Relaxed structures: In4O3Te3

Films of In4O3Te3 with (010) faces were cut to different thicknesses. Each has the bulk's composition, and bare surfaces. Indices refer to the conventional cell of the ordered crystal (Cm). The in-plane lattice was held at the bulk's, and all atoms relaxed.

In4O3Te3 (Cm), relaxed in PBEsol:
{"group": "Cm", "cell": {"a": 13.736, "b": 4.173, "c": 7.957, "beta": 93.52}, "sites": [["In", "2a", 0.0971, 0, 0.8008], ["In", "2a", 0.1435, 0.5, 0.4956], ["In", "2a", 0.3244, 0.5, 0.1675], ["In", "2a", 0.3346, 0, 0.5608], ["O", "2a", 0.095, 0.5, 0.739], ["O", "2a", 0.1774, 0, 0.5712], ["O", "2a", 0.2898, 0.5, 0.4329], ["Te", "2a", 0.1825, 0, 0.1259], ["Te", "2a", 0.3881, 0.5, 0.8135], ["Te", "2a", 0.4676, 0, 0.2925]]}

The (010) surface of In4O3Te3 (Cm), 4.2 Å film, relaxed in PBEsol:
20
Lattice="7.9573 0 0 -0.8413 13.7083 0 0 0 15.087" pbc="T T F"
Te 0.414 9.224 5.655
Te 2.202 13.366 5.744
Te 6.917 5.434 6.263
O 4.154 7.116 6.549
In 5.87 8.255 6.462
O 2.731 3.816 6.906
O 4.583 9.819 6.976
In 0.648 11.532 7.213
In 2.841 8.665 7.426
In 4.379 5.022 7.451
In 3.958 11.876 7.636
In 3.262 1.811 7.661
In 1.069 4.678 7.874
O 5.004 2.965 8.111
O 2.31 10.67 8.181
O 4.574 0.262 8.538
In 6.291 1.401 8.625
Te 6.496 12.289 8.824
Te 2.622 6.512 9.343
Te 0.835 2.369 9.432

The (010) surface of In4O3Te3 (Cm), 6.3 Å film, relaxed in PBEsol:
30
Lattice="7.9573 0 0 -0.8413 13.7083 0 0 0 17.1739" pbc="T T F"
O 2.447 3.565 5.645
Te 6.233 5.266 6.053
Te 0.441 9.528 6.269
Te 1.813 13.094 6.263
O 5.568 1.763 6.6
In 3.585 2.176 6.593
In 0.876 4.285 6.652
In 6.16 8.127 6.758
O 4.401 9.322 6.759
In 3.908 11.371 6.876
In 5.956 1.695 8.587
Te 0.756 2.238 8.587
O 4.053 3.086 8.587
In 4.846 5.091 8.587
Te 2.158 6.156 8.587
O 5.32 7.41 8.587
In 3.455 8.636 8.587
O 2.785 10.649 8.587
In 0.652 11.189 8.587
Te 5.897 12.481 8.587
In 3.908 11.371 10.298
In 6.16 8.127 10.416
O 4.401 9.322 10.415
In 0.876 4.285 10.522
O 5.568 1.763 10.574
In 3.585 2.176 10.581
Te 0.441 9.528 10.905
Te 1.813 13.094 10.911
Te 6.233 5.266 11.121
O 2.447 3.565 11.529

The (010) surface of In4O3Te3 (Cm), 8.3 Å film, relaxed in PBEsol:
40
Lattice="7.9573 0 0 -0.8413 13.7083 0 0 0 19.2608" pbc="T T F"
Te 1.728 13.161 5.414
Te 0.497 9.125 5.65
Te 6.486 5.403 6.125
O 2.824 3.655 6.64
O 4.401 9.882 6.615
In 6.095 8.652 6.762
In 3.923 11.979 7.01
In 3.11 1.602 7.228
In 0.966 4.552 7.299
In 0.608 11.374 7.272
O 4.887 0.396 7.36
In 4.386 4.574 7.81
O 2.45 11.015 8.25
In 3.389 9.138 8.378
O 5.242 8.002 8.495
In 6.177 1.181 8.754
O 4.444 2.671 8.764
Te 2.483 6.423 8.809
Te 6.294 12.023 8.769
Te 0.771 2.274 8.917
Te 0.35 9.128 10.344
Te 6.714 5.168 10.492
In 5.756 8.035 10.506
O 4.024 9.526 10.496
Te 2.063 13.277 10.452
O 5.662 1.148 10.766
In 3.81 2.284 10.883
O 2.871 4.161 11.011
In 3.966 11.428 11.451
O 4.467 7.25 11.901
In 1.028 4.52 11.989
In 2.689 8.457 12.033
In 0.546 11.406 11.961
In 4.344 5.125 12.25
In 6.516 1.798 12.499
O 4.821 3.028 12.646
O 2.403 10.509 12.621
Te 6.066 12.257 13.136
Te 0.917 2.271 13.61
Te 2.149 6.307 13.846
